Crystal record: Zr10Al7 (P-31m)

Zr10Al7 was built from Zr10Sn7 (P-31m) by replacing Sn by Al.

Method
The geometry is from PBEsol (Quantum ESPRESSO, 60 Ry cutoff) under symmetry constraints. Values from the machine-learned potential PET-OMat-S follow a separate relaxation.

Computing times, on virtual CPUs of a shared server
Method | k-points | One run
PBEsol (Quantum ESPRESSO) | 4×4×6 | 2.2 min on 16 CPUs
PET-OMat-S | n/a | under 1 s on 1 CPU
One run is the wall time to compute the 17-atom cell from scratch, at fixed geometry with those k-points, plus any analysis of its bands, orbitals and charges, which differs between methods.

The density of states is a broadened average over interpolated bands, and can be 20% or more from the value at the Fermi level itself.

Structure
{"space_group": "P-31m (No. 162)", "abc_angstrom": [8.297, 8.297, 5.704], "angles": [90, 90, 120], "sites": [["Zr", "2d", 0.3333, 0.6667, 0.5], ["Zr", "2c", 0.3333, 0.6667, 0], ["Zr", "6k", 0, 0.2715, 0.2174], ["Al", "6k", 0, 0.624, 0.2752], ["Al", "1b", 0, 0, 0.5]]}

Stability
At 0 K, PET-OMat-S finds it unstable against strain.

Properties
Property | PBEsol | PET-OMat-S
Formation energy (eV/atom) | −0.361 | −0.369
Volume per atom (Å³) | 20.00 | 20.55
Density of states within 0.4 eV of E_F (states/eV per atom) | 0.98 | n/a

It has no band gap in PBEsol, and the states at the Fermi level are mainly Zr d.